Relaxed structures: In4Te2SeS

Biaxial strain was applied to In4Te2SeS in the (001) plane. Positive strain is tensile. The atoms and the rest of the lattice relaxed, so that the only stress is the imposed one.

In4Te2SeS (I-4m2), +1.5% biaxial strain in the (001) plane, relaxed in PBEsol (VASP):
{"group": "I-4m2", "cell": {"a": 6.061, "c": 11.712}, "sites": [["In", "4e", 0, 0, 0.2674], ["In", "4f", 0, 0.5, 0.5094], ["S", "2b", 0, 0, 0.5], ["Se", "2d", 0, 0.5, 0.75], ["Te", "2a", 0, 0, 0], ["Te", "2c", 0, 0.5, 0.25]]}

In4Te2SeS (I-4m2), +3% biaxial strain in the (001) plane, relaxed in PBEsol (VASP):
{"group": "I-4m2", "cell": {"a": 6.151, "c": 11.602}, "sites": [["In", "4e", 0, 0, 0.267], ["In", "4f", 0, 0.5, 0.5094], ["S", "2b", 0, 0, 0.5], ["Se", "2d", 0, 0.5, 0.75], ["Te", "2a", 0, 0, 0], ["Te", "2c", 0, 0.5, 0.25]]}

In4Te2SeS (I-4m2), +4.5% biaxial strain in the (001) plane, relaxed in PBEsol (VASP):
{"group": "I-4m2", "cell": {"a": 6.24, "c": 11.491}, "sites": [["In", "4e", 0, 0, 0.2666], ["In", "4f", 0, 0.5, 0.5092], ["S", "2b", 0, 0, 0.5], ["Se", "2d", 0, 0.5, 0.75], ["Te", "2a", 0, 0, 0], ["Te", "2c", 0, 0.5, 0.25]]}

In4Te2SeS (I-4m2), +4.5% biaxial strain in the (001) plane, other dimensions held, relaxed in PBEsol (VASP):
{"group": "I-4m2", "cell": {"a": 6.24, "c": 11.825}, "sites": [["In", "4e", 0, 0, 0.2684], ["In", "4f", 0, 0.5, 0.51], ["S", "2b", 0, 0, 0.5], ["Se", "2d", 0, 0.5, 0.75], ["Te", "2a", 0, 0, 0], ["Te", "2c", 0, 0.5, 0.25]]}
